Sr2CrMnO5 (Ima2)

The starting structure is that of Ca2NiAlO5 (Ima2), with Ni replaced by Mn, Al replaced by Cr, and Ca replaced by Sr.

Method
VASP relaxed the atoms and the lattice in PBE+U, with PBE PAW potentials (O, Cr_pv, Mn_pv, Sr_sv), a 520 eV cutoff, Gaussian smearing of 0.05 eV, U = 3.7 eV on Cr d, U = 3.9 eV on Mn d and 4×4×4 k-points along the computed cell's own vectors. r2SCAN was run once at that geometry, with no U, from the same starting spins. Its potential for Cr has the 3p shell in the core. The spins are collinear and spin–orbit coupling is left out, so no moment has an orbital part. An atom's moment is the part within a sphere round it, so the atoms' moments needn't add up to the cell's. In a test, such moments on V to Ni lay typically 0.2 to 0.4 μB from measured ordered moments. In a test, a search of spin orders like the one below ended with antiparallel spins for three in four known antiferromagnets, and with parallel ones for seven in eight ferromagnets.

Computing times, on virtual CPUs of a shared server
Method | k-points | Work | Runs | Total CPU time
PBE+U (VASP) | 4×4×4 | 1 cell of 18 atoms, relaxed | 6 | 4.8 h
r2SCAN (VASP) | 4×4×4 | 1 cell of 18 atoms, fixed geometry | 1 | 51 min
A total includes any relaxation, mostly from another method's geometry, and further runs for band edges, spin states, other properties or references, whose cells and meshes can differ.

In a metal, r2SCAN tends to overstate moments. The PBE+U formation energy is against the pure elements, each relaxed by the same method but with no U on Cr or Mn. It includes the fitted corrections of Wang et al. (2021) that the Materials Project uses: −0.687 eV for each O, −1.999 eV for each Cr and −1.668 eV for each Mn. In a test on known compounds, such values lay typically 0.05 eV per atom from measured enthalpies, and over 0.18 in one case of ten. It doesn't show whether the crystal is stable against other compounds.

Structure
The crystal is orthorhombic, Ima2 (No. 46), with a = 16.340 Å, b = 5.681 Å, c = 5.529 Å. These and the sites are of the conventional cell, and the computed one has 18 atoms.

Element | Site | Position | Spin moment in PBE+U (μB) | Spin moment in r2SCAN (μB)
O | 4b | 1/4, 0.6278, 0.1172 | −0.04 | −0.02
O | 8c | 0.1428, 0.0403, 0.0166 | −0.02 | 0.03
O | 8c | 0.0058, 0.7485, 0.2551 | −0.03 | 0.03
Cr | 4b | 1/4, 0.5706, 0.4609 | 2.79 | 2.68
Mn | 4a | 0, 0, 0.0063 | 4.08 | 3.94
Sr | 8c | 0.1069, 0.4855, 0.0045 | 0.00 | 0.00

Results
Net spin moment of the 18-atom cell: PBE+U gives 14.00 μB, r2SCAN gives 14.00 μB
Formation energy: PBE+U gives −2.577 eV/atom
Volume: PBE+U gives 14.26 Å³ per atom

In PBE+U the state given has parallel spins, and no gap or one of under 0.1 eV. Its spins started with sizes of 4 μB on Cr and 5 μB on Mn. The crystal was first relaxed from a start with parallel spins, and two other patterns of signs were then tried at that geometry. The first state is the one given. The nearest other had antiparallel spins that don't cancel, with a net moment of 2.78 μB for this cell, and lay 32 meV per atom of Cr or Mn above it. An order that wasn't tried may lie lower. The relaxation kept the symmetry of the atoms and their starting spins. Any distortions of under 0.02 Å were then averaged out.